Relaxed structures: GeSi15

One point defect at a time was put into GeSi15: Si vacancy (site 3 of 15); Si vacancy (site 7 of 15); Si vacancy (site 14 of 15). The perfect cell has 48 atoms. Its lattice was held, and the atoms relaxed.

GeSi15 (Cm), relaxed in r2SCAN:
{"group": "Cm", "cell": {"a": 17.644, "b": 3.858, "c": 12.726, "beta": 128.8}, "sites": [["Ge", "2a", 0.2274, 0.5, 0.9354], ["Si", "2a", 0.0552, 0, 0.1181], ["Si", "2a", 0.0553, 0, 0.618], ["Si", "2a", 0.057, 0.5, 0.7293], ["Si", "2a", 0.0589, 0.5, 0.2318], ["Si", "2a", 0.2125, 0, 0.6832], ["Si", "2a", 0.2131, 0, 0.1858], ["Si", "2a", 0.2271, 0.5, 0.4342], ["Si", "2a", 0.2722, 0, 0.5647], ["Si", "2a", 0.2743, 0, 0.0699], ["Si", "2a", 0.2873, 0.5, 0.8136], ["Si", "2a", 0.2876, 0.5, 0.3168], ["Si", "2a", 0.4404, 0, 0.7668], ["Si", "2a", 0.4421, 0, 0.2694], ["Si", "2a", 0.4448, 0.5, 0.8809], ["Si", "2a", 0.4449, 0.5, 0.382]]}

GeSi15 (Cm), relaxed in PBEsol:
{"group": "Cm", "cell": {"a": 17.605, "b": 3.852, "c": 12.705, "beta": 128.86}, "sites": [["Ge", "2a", 0.2273, 0.5, 0.9354], ["Si", "2a", 0.0548, 0, 0.1181], ["Si", "2a", 0.0549, 0, 0.6181], ["Si", "2a", 0.0569, 0.5, 0.7293], ["Si", "2a", 0.0591, 0.5, 0.2319], ["Si", "2a", 0.2121, 0, 0.6831], ["Si", "2a", 0.2128, 0, 0.186], ["Si", "2a", 0.2272, 0.5, 0.4341], ["Si", "2a", 0.272, 0, 0.5647], ["Si", "2a", 0.2745, 0, 0.0704], ["Si", "2a", 0.2875, 0.5, 0.8136], ["Si", "2a", 0.288, 0.5, 0.3169], ["Si", "2a", 0.4402, 0, 0.7665], ["Si", "2a", 0.4423, 0, 0.2695], ["Si", "2a", 0.4451, 0.5, 0.8807], ["Si", "2a", 0.4453, 0.5, 0.3818]]}

A neutral Si vacancy (site 3 of 15) in GeSi15 (Cm), 48-atom cell, relaxed in r2SCAN:
47
Lattice="8.8219 -5.7877 -0.0128 -8.8219 -5.7877 0.0128 -0.8611 5.7877 -9.9161" pbc="T T T"
Si 3.427 -1.923 -9.243
Si -5.382 0 -9.208
Si 3.427 1.923 -9.243
Si -0.82 -5.788 -8.739
Si -0.838 -1.91 -8.744
Si -0.838 1.91 -8.744
Si 1.416 -1.933 -8.085
Si -7.392 0 -8.054
Si 1.416 1.933 -8.085
Si -1.677 -3.854 -7.636
Si 7.145 -1.934 -7.649
Si -1.657 0 -7.568
Si 4.791 -1.922 -7.262
Si -4.031 -3.866 -7.249
Si -4.018 0 -7.224
Si 1.712 -3.856 -6.782
Si -7.11 -1.932 -6.769
Si 1.694 0 -6.79
Si 3.969 -3.849 -6.128
Si -4.853 -1.939 -6.116
Si 3.944 0 -6.138
Si -0.302 -7.751 -5.632
Si -0.302 -3.824 -5.632
Si -0.289 0 -5.574
Si -0.736 -5.788 -4.526
Si -0.523 -1.934 -4.278
Si -0.523 1.934 -4.278
Si -4.849 -5.788 -3.779
Si 4.027 -3.872 -3.786
Si -4.794 -1.916 -3.773
Si -2.583 -5.788 -3.146
Si 6.294 -3.854 -3.126
Si -2.528 -1.934 -3.113
Si 3.081 -5.788 -2.738
Si -5.664 -3.842 -2.672
Si 3.158 -1.945 -2.684
Si 0.81 -9.559 -2.265
Si 0.81 -2.016 -2.265
Si -2.237 -7.693 -1.831
Si 6.554 -5.788 -1.834
Si -2.237 -3.882 -1.831
Si -0.006 -7.55 -1.16
Si -0.006 -4.026 -1.16
Si -0.011 0 -1.175
Ge 4.463 -5.788 -0.689
Ge -4.291 -7.71 -0.639
Ge -4.291 -3.865 -0.639

A neutral Si vacancy (site 3 of 15) in GeSi15 (Cm), 48-atom cell, relaxed in PBEsol:
47
Lattice="8.8022 -5.7782 -0.019 -8.8022 -5.7782 0.019 -0.8521 5.7782 -9.8906" pbc="T T T"
Si 3.427 -1.919 -9.22
Si -5.359 0 -9.172
Si 3.427 1.919 -9.22
Si -0.818 -5.778 -8.717
Si -0.841 -1.896 -8.741
Si -0.841 1.896 -8.741
Si 1.409 -1.932 -8.073
Si 1.409 1.932 -8.073
Si -7.372 0 -8.023
Si -1.665 -3.843 -7.624
Si 7.138 -1.935 -7.643
Si -1.639 0 -7.536
Si -4.013 -3.859 -7.228
Si 4.789 -1.919 -7.247
Si -3.997 0 -7.195
Si 1.721 -3.847 -6.764
Si 1.699 0 -6.783
Si -7.081 -1.931 -6.745
Si 3.977 -3.842 -6.109
Si -4.826 -1.936 -6.09
Si 3.944 0 -6.131
Si -0.296 -7.739 -5.62
Si -0.296 -3.817 -5.62
Si -0.271 0 -5.55
Si -0.716 -5.778 -4.488
Si -0.512 -1.933 -4.26
Si -0.512 1.933 -4.26
Si -4.87 -5.778 -3.77
Si 4.012 -3.875 -3.766
Si -4.791 -1.903 -3.747
Si -2.605 -5.778 -3.154
Si 6.283 -3.846 -3.117
Si -2.52 -1.933 -3.098
Si 3.026 -5.778 -2.724
Si -5.658 -3.831 -2.658
Si 3.144 -1.947 -2.677
Si 0.803 -9.509 -2.245
Si 0.803 -2.048 -2.245
Si -2.221 -7.666 -1.828
Si 6.545 -5.778 -1.83
Si -2.221 -3.89 -1.828
Si 0.023 -7.426 -1.191
Si 0.023 -4.13 -1.191
Si 0.002 0 -1.177
Ge 4.439 -5.778 -0.699
Ge -4.277 -7.695 -0.634
Ge -4.277 -3.861 -0.634

A neutral Si vacancy (site 7 of 15) in GeSi15 (Cm), 48-atom cell, spin-polarized, relaxed in r2SCAN:
47
Lattice="8.8219 -5.7877 -0.0128 -8.8219 -5.7877 0.0128 -0.8611 5.7877 -9.9161" pbc="T T T"
Si 3.4 -1.929 -9.235
Si -5.404 0.06 -9.223
Si 3.417 1.869 -9.235
Si -0.883 -5.765 -8.694
Si -0.88 -1.929 -8.698
Si -0.883 1.907 -8.694
Si 1.38 -1.929 -8.063
Si 1.387 1.872 -8.052
Si -7.434 0.057 -8.039
Si 7.118 -1.929 -7.601
Si -1.715 -3.849 -7.54
Si -1.715 -0.009 -7.54
Si -4.076 -3.876 -7.217
Si 4.75 -1.929 -7.237
Si -4.076 0.018 -7.217
Si -7.137 -1.929 -6.8
Si 1.597 -3.81 -6.691
Si 1.597 -0.049 -6.691
Si 3.882 -3.844 -6.112
Si -4.879 -1.929 -6.106
Si 3.882 -0.015 -6.112
Si -0.313 -7.717 -5.62
Si -0.436 -3.768 -5.472
Si -0.436 -0.09 -5.472
Si -0.573 -5.799 -4.309
Si -0.573 1.94 -4.309
Si -0.864 -1.929 -3.911
Si -4.833 -5.792 -3.764
Si 3.989 -3.854 -3.777
Si -4.951 -1.929 -3.766
Si 6.247 -3.853 -3.151
Si -2.575 -5.793 -3.138
Si 3.114 -5.784 -2.685
Si -5.708 -3.862 -2.672
Si 3.138 -1.929 -2.66
Si 0.76 -5.781 -2.286
Si -8.062 -3.865 -2.273
Si 0.809 -1.929 -2.19
Si -2.232 -3.726 -2.081
Si -2.232 -0.132 -2.081
Si -2.306 -7.717 -1.788
Si -0.063 -7.717 -1.14
Si -0.083 -3.858 -1.136
Si -0.083 -0.001 -1.136
Ge 4.585 -5.847 -0.736
Ge -4.237 -3.799 -0.723
Ge -4.342 -7.717 -0.585

A neutral Si vacancy (site 7 of 15) in GeSi15 (Cm), 48-atom cell, spin-polarized, relaxed in PBEsol:
47
Lattice="8.8022 -5.7782 -0.019 -8.8022 -5.7782 0.019 -0.8521 5.7782 -9.8906" pbc="T T T"
Si 3.394 -1.926 -9.213
Si -5.374 0.052 -9.172
Si 3.428 1.874 -9.191
Si -0.882 -5.763 -8.691
Si -0.884 -1.926 -8.681
Si -0.882 1.911 -8.691
Si 1.373 -1.926 -8.048
Si -7.412 0.044 -8.005
Si 1.39 1.882 -8.024
Si 7.103 -1.926 -7.598
Si -1.701 -3.848 -7.526
Si -1.701 -0.004 -7.526
Si -4.054 -3.856 -7.174
Si 4.743 -1.926 -7.224
Si -4.054 0.004 -7.174
Si 1.604 -3.806 -6.681
Si -7.093 -1.926 -6.736
Si 1.604 -0.046 -6.681
Si 3.885 -3.84 -6.102
Si 3.885 -0.012 -6.102
Si -4.827 -1.926 -6.014
Si -0.323 -7.704 -5.612
Si -0.426 -3.761 -5.468
Si -0.426 -0.091 -5.468
Si -0.587 -5.787 -4.305
Si -0.587 1.935 -4.305
Si -0.823 -1.926 -3.929
Si 3.966 -3.855 -3.767
Si -4.837 -5.776 -3.748
Si -4.732 -1.926 -3.644
Si -2.585 -5.754 -3.123
Si 6.217 -3.876 -3.142
Si 3.104 -5.782 -2.668
Si 3.141 -1.926 -2.652
Si -5.698 -3.849 -2.649
Si 0.742 -5.772 -2.294
Si -8.06 -3.858 -2.275
Si 0.824 -1.926 -2.189
Si -2.276 -3.611 -2.148
Si -2.276 -0.242 -2.148
Si -2.303 -7.704 -1.791
Si -0.12 -3.837 -1.164
Si -0.12 -0.015 -1.164
Si -0.065 -7.704 -1.145
Ge 4.571 -5.82 -0.723
Ge -4.232 -3.81 -0.704
Ge -4.332 -7.704 -0.572

A neutral Si vacancy (site 14 of 15) in GeSi15 (Cm), 48-atom cell, spin-polarized, relaxed in r2SCAN:
47
Lattice="8.8219 -5.7877 -0.0128 -8.8219 -5.7877 0.0128 -0.8611 5.7877 -9.9161" pbc="T T T"
Si 3.434 -1.953 -9.233
Si 3.434 1.953 -9.233
Si -0.707 -5.788 -8.818
Si -0.792 -1.925 -8.734
Si -0.792 1.925 -8.734
Si -7.155 0 -8.404
Si 1.449 -1.904 -8.05
Si 1.449 1.904 -8.05
Si -1.605 -3.888 -7.662
Si 7.217 -1.9 -7.674
Si -1.587 0 -7.57
Si -3.975 -3.871 -7.266
Si 4.847 -1.917 -7.278
Si -3.839 0 -6.954
Si 1.784 -3.932 -6.915
Si -7.038 -1.855 -6.902
Si 1.725 0 -6.714
Si 3.999 -3.839 -6.132
Si -4.823 -1.949 -6.12
Si 3.994 0 -6.137
Si -0.243 -7.667 -5.679
Si -0.243 -3.908 -5.679
Si -0.287 0 -5.544
Si -0.576 -5.788 -4.323
Si -0.583 -1.99 -4.33
Si -0.583 1.99 -4.33
Si -4.845 -5.788 -3.775
Si 3.969 -3.826 -3.779
Si -4.852 -1.962 -3.766
Si -2.587 -5.788 -3.121
Si 6.224 -3.793 -3.118
Si -2.598 -1.995 -3.105
Si 3.115 -5.788 -2.715
Si -5.73 -3.871 -2.658
Si 3.092 -1.916 -2.671
Si 0.762 -5.788 -2.313
Si -8.078 -3.837 -2.313
Si 0.744 -1.95 -2.326
Si 6.521 -5.788 -1.91
Si -2.376 -7.653 -1.732
Si -2.376 -3.922 -1.732
Si -0.083 -7.7 -1.165
Si -0.083 -3.875 -1.165
Si -0.068 0 -1.23
Ge 4.494 -5.788 -0.689
Ge -4.508 -7.542 -0.512
Ge -4.508 -4.033 -0.512

A neutral Si vacancy (site 14 of 15) in GeSi15 (Cm), 48-atom cell, spin-polarized, relaxed in PBEsol (doubtful):
47
Lattice="8.8022 -5.7782 -0.019 -8.8022 -5.7782 0.019 -0.8521 5.7782 -9.8906" pbc="T T T"
Si 3.433 -1.992 -9.223
Si 3.433 1.992 -9.223
Si -0.7 -5.778 -8.77
Si -0.793 -1.923 -8.715
Si -0.793 1.923 -8.715
Si -7.143 0 -8.346
Si 1.447 -1.908 -8.036
Si 1.447 1.908 -8.036
Si 7.198 -1.901 -7.66
Si -1.605 -3.877 -7.641
Si -1.591 0 -7.556
Si -3.966 -3.857 -7.253
Si 4.837 -1.922 -7.272
Si -3.864 0 -6.974
Si 1.773 -3.928 -6.883
Si -7.029 -1.851 -6.864
Si 1.732 0 -6.71
Si 3.99 -3.831 -6.121
Si -4.812 -1.947 -6.102
Si 3.999 0 -6.143
Si -0.25 -7.66 -5.663
Si -0.25 -3.896 -5.663
Si -0.282 0 -5.538
Si -0.568 -5.778 -4.314
Si -0.583 -1.983 -4.318
Si -0.583 1.983 -4.318
Si -4.83 -5.778 -3.778
Si 3.962 -3.82 -3.759
Si -4.84 -1.959 -3.74
Si -2.576 -5.778 -3.121
Si 6.213 -3.792 -3.11
Si -2.589 -1.986 -3.091
Si 3.112 -5.778 -2.705
Si 3.098 -1.897 -2.661
Si -5.704 -3.882 -2.642
Si 0.766 -5.778 -2.311
Si -8.052 -3.839 -2.303
Si 0.75 -1.939 -2.322
Si 6.517 -5.778 -1.899
Si -2.357 -7.643 -1.733
Si -2.357 -3.913 -1.733
Si -0.07 -7.69 -1.171
Si -0.07 -3.866 -1.171
Si -0.055 0 -1.211
Ge 4.485 -5.778 -0.68
Ge -4.475 -7.433 -0.495
Ge -4.475 -4.124 -0.495
